Computed properties of InAl2As2Sb (Imm2)

InAl2As2Sb was modelled from GaAl2As2Sb (Imm2; itself made from AlAs by substitution) by replacing Ga by In.

Method
The geometry is from PBEsol (VASP, 520 eV cutoff) under symmetry constraints. Single-point runs followed with G0W0@PBEsol (VASP) and SCAN (GPAW). Values from the machine-learned potential MACE-MPA-0+D3(BJ) follow a separate relaxation.

Computing times, on virtual CPUs of a shared server
Method | k-points | One run
PBEsol (VASP) | 6×6×6 | not given
SCAN (GPAW) | 6×6×6 | 3.9 min on 4 CPUs
HSE06@PBE (GPAW) | 3×3×3 | 85 s on 2 CPUs
G0W0@PBEsol (VASP) | 3×3×3 | not given
MACE-MPA-0+D3(BJ) | n/a | under 1 s on 1 CPU
One run is the wall time to compute the 6-atom cell from scratch, at fixed geometry with those k-points, plus any analysis of its bands, orbitals and charges, which differs between methods.

The G0W0@PBEsol k-mesh misses a band edge, which was reached by a step of 0.29 eV along the PBEsol bands.

Structure
The crystal is orthorhombic (Imm2). Its primitive cell in extended XYZ format, in Å:
6
Lattice="-4.2042 0 0 0 0 -5.947 2.1021 -6.3448 -2.9735" pbc="T T T"
Al 0 -4.089 -6.015
Al -2.102 -2.256 -3.041
In 0 0 -5.797
As -2.102 -4.106 -7.363
As 0 -2.239 -4.389
Sb -2.102 0 -1.643

Al has 3 As at 2.46 to 2.50 and 1 Sb at 2.65 Å; In has 2 As at 2.64 and 2 Sb at 2.76 Å.

Properties
Property | Method and value
Band gap (eV) | PBEsol gives 0.53, G0W0@PBEsol gives 1.18, SCAN gives 0.83
Formation energy (eV/atom) | PBEsol gives −0.247, MACE-MPA-0+D3(BJ) gives −0.224
Volume per atom (Å³) | PBEsol gives 26.44, MACE-MPA-0+D3(BJ) gives 26.13
Bulk modulus (GPa) | PBEsol gives 60, MACE-MPA-0+D3(BJ) gives 66
Harmonic-mean electron mass (m_e) | PBEsol gives 0.061
Shear modulus (GPa) | PBEsol gives 31, MACE-MPA-0+D3(BJ) gives 25

In PBEsol the gap is nearly direct; the valence edge is mainly Sb p; the conduction edge is mainly As s and Al s.

Stability
At 0 K, PBEsol finds no imaginary vibration at the zone centre.